Crystal record: LaMoP3 (Ama2)

The starting structure is that of LaMoN3 (Ama2), with N replaced by P.

How was it computed?
Quantum ESPRESSO relaxed the cell in PBEsol, with GBRV 1.5 ultrasoft PBEsol pseudopotentials, cutoffs of 50 Ry for the orbitals and 400 Ry for the density, and Gaussian smearing of 0.02 eV. A copy was also relaxed with the machine-learned potential SevenNet-0 and PBE (VASP).

Computing times, on virtual CPUs of a shared server
Method | k-points | One run
PBEsol (Quantum ESPRESSO) | 6×4×4 | 2.5 min on 8 CPUs
PBE (VASP) | 6×4×4 | not given
MS2 (GPAW) | 6×4×4 | not given
HSE06 (VASP) | 3×2×2 | not given
SevenNet-0 | n/a | under 1 s on 1 CPU
One run is the wall time to compute the 10-atom cell from scratch, at fixed geometry with those k-points, plus any analysis of its bands, orbitals and charges, which differs between methods.

A machine-learned potential finds that this structure, once disturbed, distorts and gains at least 216 meV per atom. The formation energy's elemental references include orthorhombic P.

Where are the atoms?
The crystal is orthorhombic (Ama2). Its primitive cell in extended XYZ format, in Å:
10
Lattice="4.2551 0 0 0 7.5045 3.6482 0 -7.5045 3.6482" pbc="T T T"
P 1.064 -4.817 3.21
P 1.064 -0.702 4.345
P 1.064 3.491 3.261
P 3.191 0.702 4.345
P 3.191 4.817 3.21
P 3.191 -3.491 3.261
Mo 3.191 -1.703 4.737
Mo 1.064 1.703 4.737
La 3.191 2.186 1.806
La 1.064 -2.186 1.806

La has 7 P at 2.85 to 3.13 Å; Mo has 5 P at 2.32 to 2.44 Å.

What is known of its stability?
At 0 K, SevenNet-0 finds it unstable, with imaginary vibration at the zone centre (down to 142i cm⁻¹).

What does the calculation predict?
Property | Method and value
Formation energy (eV/atom) | PBEsol gives −0.407, SevenNet-0 gives −0.560, PBE gives −0.448
Volume per atom (Å³) | PBEsol gives 23.30, SevenNet-0 gives 23.52, PBE gives 26.48

It has no band gap in PBEsol.